Crystal record: CrWCl6 (R-3)

This crystal was modelled from CrMoF6 (P-1) by replacing Mo by W, then replacing F by Cl.

How was it computed?
The geometry is from PBEsol (our DFT code, 420 eV cutoff) under symmetry constraints. Single-point runs followed with MVS (VASP), r2SCAN (VASP) and the hybrid HISS (our DFT code).

Computing times, on virtual CPUs of a shared AMD EPYC server
Method | k-points | One run
PBEsol (our DFT code) | 9×9×9 | 2.8 min on 1 CPU
MVS (VASP) | 9×9×9 | not given
r2SCAN (VASP) | 9×9×9 | not given
HISS (our DFT code) | 5×5×5 | 67 s on 4 CPUs
HSE06 (our DFT code) | 9×9×9 | 89 s on 16 CPUs
One run is the wall time to compute the 8-atom cell from scratch, at fixed geometry with those k-points, plus any analysis of its bands, orbitals and charges, which differs between methods.

PBEsol often misses the gap of magnetic compounds like this one. MVS is the meta-GGA “made very simple”, a forerunner of SCAN. HISS is a doubly range-separated hybrid on PBE, with exact exchange only at middle range. The density of states is a broadened average over interpolated bands, and can be 20% or more from the value at the Fermi level itself. Bulk CrWCl6 was computed with parallel spins. At its relaxed geometry under PBEsol, one antiparallel start ends about 55 meV per magnetic atom lower, so the moment, gap and stability given are not the ground state's. A review of the runs doubts the spin moment per atom, density of states, band gap and formation energy from r2SCAN (VASP), as the run may have ended in a false, metastable or unconverged electronic or spin state.

Where are the atoms?
The crystal is trigonal (R-3). Its primitive cell in fractional coordinates:
a, b, c = 5.939, 6.392, 5.939 Å; α, β, γ = 117.68°, 120°, 90°
Cl 0.0937 0.2479 0.8413
Cl 0.9063 0.7521 0.1587
Cl 0.2524 0.7521 0.8458
Cl 0.7476 0.2479 0.1542
Cl 0.4067 0.2479 0.5004
Cl 0.5933 0.7521 0.4996
Cr 0 0 0
W 0.5 0.5 0

What does the calculation predict?
Formation energy (eV/atom): PBEsol gives −0.843
Spin moment per atom (μB): PBEsol gives 0.17, MVS gives 0.07, r2SCAN gives 0.47, HISS gives 0.00
Volume per atom (Å³): PBEsol gives 20.60
Density of states within 0.4 eV of E_F (states/eV per atom): PBEsol gives 0.63, MVS gives 0.50, r2SCAN gives 0.78

It has no band gap in PBEsol, and the states at the Fermi level are mainly W d and Cr d.